Relaxed structures: SrRh2Sn2

Films of SrRh2Sn2 with (100) faces were cut to different thicknesses. Each has the bulk's composition, and bare surfaces. The in-plane lattice was held at the bulk's, and all atoms relaxed.

The (100) surface of SrRh2Sn2 (P4/nmm), 4.5 Å film, relaxed in r2SCAN:
10
Lattice="4.5443 0 0 0 10.7318 0 0 0 15.251" pbc="T T F"
Sn 0 5.854 5.986
Sr 2.272 2.68 6.441
Sn 2.272 9.063 6.497
Rh 0 10.419 6.994
Rh 2.272 6.42 7.133
Rh 0 4.311 8.118
Rh 2.272 0.313 8.257
Sn 0 1.669 8.754
Sr 0 8.052 8.81
Sn 2.272 4.877 9.265

The (100) surface of SrRh2Sn2 (P4/nmm), 4.5 Å film, relaxed in PBEsol:
10
Lattice="4.5023 0 0 0 10.7077 0 0 0 15.251" pbc="T T F"
Sn 0 5.911 5.979
Sr 2.251 2.68 6.452
Sn 2.251 9.006 6.509
Rh 0 10.384 7.021
Rh 2.251 6.392 7.178
Rh 0 4.316 8.073
Rh 2.251 0.323 8.23
Sn 0 1.702 8.742
Sr 0 8.028 8.799
Sn 2.251 4.797 9.272

The (100) surface of SrRh2Sn2 (P4/nmm), 6.8 Å film, relaxed in r2SCAN:
15
Lattice="4.5443 0 0 0 10.7318 0 0 0 17.502" pbc="T T F"
Sn 0 5.437 6.43
Sn 2.272 9.421 6.363
Sr 2.272 2.505 6.549
Rh 2.272 6.78 6.51
Rh 0 10.573 6.789
Rh 2.272 0.026 8.751
Sn 0 1.431 8.751
Rh 0 4.042 8.751
Sn 2.272 5.442 8.751
Sr 0 8.149 8.751
Rh 0 10.573 10.713
Sr 2.272 2.505 10.953
Rh 2.272 6.78 10.992
Sn 0 5.437 11.072
Sn 2.272 9.421 11.139

The (100) surface of SrRh2Sn2 (P4/nmm), 6.8 Å film, relaxed in PBEsol:
15
Lattice="4.5023 0 0 0 10.7077 0 0 0 17.502" pbc="T T F"
Sn 0 5.429 6.434
Sn 2.251 9.386 6.382
Rh 2.251 6.766 6.516
Sr 2.251 2.487 6.585
Rh 0 10.546 6.829
Rh 2.251 0.036 8.751
Sn 0 1.46 8.751
Rh 0 4.042 8.751
Sn 2.251 5.435 8.751
Sr 0 8.12 8.751
Rh 0 10.546 10.673
Sr 2.251 2.487 10.917
Rh 2.251 6.766 10.986
Sn 0 5.429 11.068
Sn 2.251 9.386 11.12

The (100) surface of SrRh2Sn2 (P4/nmm), 9.0 Å film, relaxed in r2SCAN:
20
Lattice="4.5443 0 0 0 10.7318 0 0 0 19.753" pbc="T T F"
Sn 0 5.458 6.303
Rh 2.272 6.804 6.437
Sn 2.272 9.447 6.378
Sr 2.272 2.532 6.578
Rh 0 10.613 6.853
Rh 2.272 0.053 8.73
Rh 0 4.067 8.657
Sn 2.272 5.453 8.686
Sr 0 8.097 8.653
Sn 0 1.436 8.876
Sn 2.272 9.295 10.877
Rh 0 10.679 11.023
Sr 2.272 2.635 11.1
Sn 0 5.279 11.067
Rh 2.272 6.665 11.096
Rh 2.272 0.119 12.9
Sr 0 8.199 13.175
Rh 0 3.928 13.316
Sn 0 1.285 13.375
Sn 2.272 5.274 13.45

The (100) surface of SrRh2Sn2 (P4/nmm), 9.0 Å film, relaxed in PBEsol:
20
Lattice="4.5023 0 0 0 10.7077 0 0 0 19.753" pbc="T T F"
Sn 0 5.457 6.318
Sn 2.251 9.425 6.402
Rh 2.251 6.8 6.459
Sr 2.251 2.52 6.632
Rh 0 10.606 6.902
Sr 0 8.078 8.646
Rh 2.251 0.066 8.74
Rh 0 4.064 8.652
Sn 2.251 5.454 8.699
Sn 0 1.459 8.912
Sn 2.251 9.249 10.841
Rh 0 10.642 11.013
Sr 2.251 2.63 11.107
Sn 0 5.253 11.054
Rh 2.251 6.644 11.101
Rh 2.251 0.102 12.851
Sr 0 8.188 13.121
Rh 0 3.908 13.294
Sn 0 1.282 13.351
Sn 2.251 5.25 13.435
